Relaxed structures: NbSi7C8

In NbSi7C8, every Si atom was replaced by V or Ge. Each began in the structure of NbSi7C8, and the atoms and the lattice relaxed within its symmetry.

NbSi7C8 (P3m1), relaxed in revTPSS (VASP):
{"group": "P3m1", "cell": {"a": 3.104, "c": 20.72}, "sites": [["C", "1a", 0, 0, 0.2203], ["C", "1a", 0, 0, 0.463], ["C", "1a", 0, 0, 0.8575], ["C", "1b", "1/3", "2/3", 0.0991], ["C", "1b", "1/3", "2/3", 0.5842], ["C", "1c", "2/3", "1/3", 0.3419], ["C", "1c", "2/3", "1/3", 0.7044], ["C", "1c", "2/3", "1/3", 0.9781], ["Nb", "1a", 0, 0, 0.7529], ["Si", "1a", 0, 0, 0.1288], ["Si", "1a", 0, 0, 0.3715], ["Si", "1b", "1/3", "2/3", 0.0076], ["Si", "1b", "1/3", "2/3", 0.4927], ["Si", "1c", "2/3", "1/3", 0.2502], ["Si", "1c", "2/3", "1/3", 0.6138], ["Si", "1c", "2/3", "1/3", 0.886]]}

NbV7C8 (P3m1), unstable to distortion according to a learned potential, relaxed in PBEsol (VASP):
{"group": "P3m1", "cell": {"a": 3.424, "c": 15.659}, "sites": [["C", "1a", 0, 0, 0.2308], ["C", "1a", 0, 0, 0.4959], ["C", "1a", 0, 0, 0.8699], ["C", "1b", "1/3", "2/3", 0.1207], ["C", "1b", "1/3", "2/3", 0.6155], ["C", "1c", "2/3", "1/3", 0.0016], ["C", "1c", "2/3", "1/3", 0.3639], ["C", "1c", "2/3", "1/3", 0.7339], ["Nb", "1a", 0, 0, 0.7236], ["V", "1a", 0, 0, 0.1024], ["V", "1a", 0, 0, 0.3532], ["V", "1b", "1/3", "2/3", 0.4768], ["V", "1b", "1/3", "2/3", 0.9816], ["V", "1c", "2/3", "1/3", 0.2282], ["V", "1c", "2/3", "1/3", 0.5946], ["V", "1c", "2/3", "1/3", 0.8596]]}

NbV7C8 (P3m1), unstable to distortion according to a learned potential, relaxed in LDA (GPAW):
{"group": "P3m1", "cell": {"a": 3.391, "c": 15.526}, "sites": [["C", "1a", 0, 0, 0.2308], ["C", "1a", 0, 0, 0.4961], ["C", "1a", 0, 0, 0.8701], ["C", "1b", "1/3", "2/3", 0.121], ["C", "1b", "1/3", "2/3", 0.6156], ["C", "1c", "2/3", "1/3", 0.0019], ["C", "1c", "2/3", "1/3", 0.3641], ["C", "1c", "2/3", "1/3", 0.7339], ["Nb", "1a", 0, 0, 0.7236], ["V", "1a", 0, 0, 0.1021], ["V", "1a", 0, 0, 0.3532], ["V", "1b", "1/3", "2/3", 0.4763], ["V", "1b", "1/3", "2/3", 0.9813], ["V", "1c", "2/3", "1/3", 0.2279], ["V", "1c", "2/3", "1/3", 0.5943], ["V", "1c", "2/3", "1/3", 0.8597]]}

NbGe7C8 (P3m1), relaxed in PBEsol (VASP):
{"group": "P3m1", "cell": {"a": 3.234, "c": 21.473}, "sites": [["C", "1a", 0, 0, 0.2196], ["C", "1a", 0, 0, 0.4655], ["C", "1a", 0, 0, 0.8504], ["C", "1b", "1/3", "2/3", 0.0971], ["C", "1b", "1/3", "2/3", 0.5881], ["C", "1c", "2/3", "1/3", 0.3429], ["C", "1c", "2/3", "1/3", 0.711], ["C", "1c", "2/3", "1/3", 0.9745], ["Ge", "1a", 0, 0, 0.1274], ["Ge", "1a", 0, 0, 0.3732], ["Ge", "1b", "1/3", "2/3", 0.0047], ["Ge", "1b", "1/3", "2/3", 0.4958], ["Ge", "1c", "2/3", "1/3", 0.2501], ["Ge", "1c", "2/3", "1/3", 0.6187], ["Ge", "1c", "2/3", "1/3", 0.8815], ["Nb", "1a", 0, 0, 0.7516]]}

NbGe7C8 (P3m1), relaxed in LDA (GPAW):
{"group": "P3m1", "cell": {"a": 3.218, "c": 21.353}, "sites": [["C", "1a", 0, 0, 0.2196], ["C", "1a", 0, 0, 0.4656], ["C", "1a", 0, 0, 0.8498], ["C", "1b", "1/3", "2/3", 0.0969], ["C", "1b", "1/3", "2/3", 0.5884], ["C", "1c", "2/3", "1/3", 0.3429], ["C", "1c", "2/3", "1/3", 0.7116], ["C", "1c", "2/3", "1/3", 0.9742], ["Ge", "1a", 0, 0, 0.1273], ["Ge", "1a", 0, 0, 0.3733], ["Ge", "1b", "1/3", "2/3", 0.0045], ["Ge", "1b", "1/3", "2/3", 0.496], ["Ge", "1c", "2/3", "1/3", 0.2502], ["Ge", "1c", "2/3", "1/3", 0.619], ["Ge", "1c", "2/3", "1/3", 0.8812], ["Nb", "1a", 0, 0, 0.7515]]}

NbGe7C8 (P3m1), relaxed in revTPSS (VASP):
{"group": "P3m1", "cell": {"a": 3.262, "c": 21.664}, "sites": [["C", "1a", 0, 0, 0.2197], ["C", "1a", 0, 0, 0.4654], ["C", "1a", 0, 0, 0.8504], ["C", "1b", "1/3", "2/3", 0.0972], ["C", "1b", "1/3", "2/3", 0.588], ["C", "1c", "2/3", "1/3", 0.3429], ["C", "1c", "2/3", "1/3", 0.7109], ["C", "1c", "2/3", "1/3", 0.9747], ["Ge", "1a", 0, 0, 0.1274], ["Ge", "1a", 0, 0, 0.3731], ["Ge", "1b", "1/3", "2/3", 0.0048], ["Ge", "1b", "1/3", "2/3", 0.4957], ["Ge", "1c", "2/3", "1/3", 0.2502], ["Ge", "1c", "2/3", "1/3", 0.6185], ["Ge", "1c", "2/3", "1/3", 0.8817], ["Nb", "1a", 0, 0, 0.7516]]}

NbGe7C8 (P3m1), held on the lattice of NbSi7C8, relaxed in r2SCAN (VASP):
{"group": "P3m1", "cell": {"a": 3.105, "c": 20.695}, "sites": [["C", "1a", 0, 0, 0.2195], ["C", "1a", 0, 0, 0.4649], ["C", "1a", 0, 0, 0.8522], ["C", "1b", "1/3", "2/3", 0.0973], ["C", "1b", "1/3", "2/3", 0.5872], ["C", "1c", "2/3", "1/3", 0.3424], ["C", "1c", "2/3", "1/3", 0.7093], ["C", "1c", "2/3", "1/3", 0.9751], ["Ge", "1a", 0, 0, 0.1276], ["Ge", "1a", 0, 0, 0.3728], ["Ge", "1b", "1/3", "2/3", 0.0053], ["Ge", "1b", "1/3", "2/3", 0.4953], ["Ge", "1c", "2/3", "1/3", 0.2501], ["Ge", "1c", "2/3", "1/3", 0.6178], ["Ge", "1c", "2/3", "1/3", 0.8826], ["Nb", "1a", 0, 0, 0.7525]]}

NbGe7C8 (P3m1), held on the lattice of NbSi7C8, relaxed in PBEsol (VASP):
{"group": "P3m1", "cell": {"a": 3.104, "c": 20.682}, "sites": [["C", "1a", 0, 0, 0.2195], ["C", "1a", 0, 0, 0.465], ["C", "1a", 0, 0, 0.8519], ["C", "1b", "1/3", "2/3", 0.0972], ["C", "1b", "1/3", "2/3", 0.5874], ["C", "1c", "2/3", "1/3", 0.3425], ["C", "1c", "2/3", "1/3", 0.7096], ["C", "1c", "2/3", "1/3", 0.9748], ["Ge", "1a", 0, 0, 0.1275], ["Ge", "1a", 0, 0, 0.373], ["Ge", "1b", "1/3", "2/3", 0.0051], ["Ge", "1b", "1/3", "2/3", 0.4954], ["Ge", "1c", "2/3", "1/3", 0.2501], ["Ge", "1c", "2/3", "1/3", 0.618], ["Ge", "1c", "2/3", "1/3", 0.8822], ["Nb", "1a", 0, 0, 0.7527]]}

NbGe7C8 (P3m1), held on the lattice of NbSi7C8, relaxed in LDA (GPAW):
{"group": "P3m1", "cell": {"a": 3.086, "c": 20.552}, "sites": [["C", "1a", 0, 0, 0.2195], ["C", "1a", 0, 0, 0.4652], ["C", "1a", 0, 0, 0.8511], ["C", "1b", "1/3", "2/3", 0.0969], ["C", "1b", "1/3", "2/3", 0.5879], ["C", "1c", "2/3", "1/3", 0.3426], ["C", "1c", "2/3", "1/3", 0.7105], ["C", "1c", "2/3", "1/3", 0.9744], ["Ge", "1a", 0, 0, 0.1274], ["Ge", "1a", 0, 0, 0.3731], ["Ge", "1b", "1/3", "2/3", 0.0048], ["Ge", "1b", "1/3", "2/3", 0.4957], ["Ge", "1c", "2/3", "1/3", 0.2502], ["Ge", "1c", "2/3", "1/3", 0.6185], ["Ge", "1c", "2/3", "1/3", 0.8818], ["Nb", "1a", 0, 0, 0.7525]]}
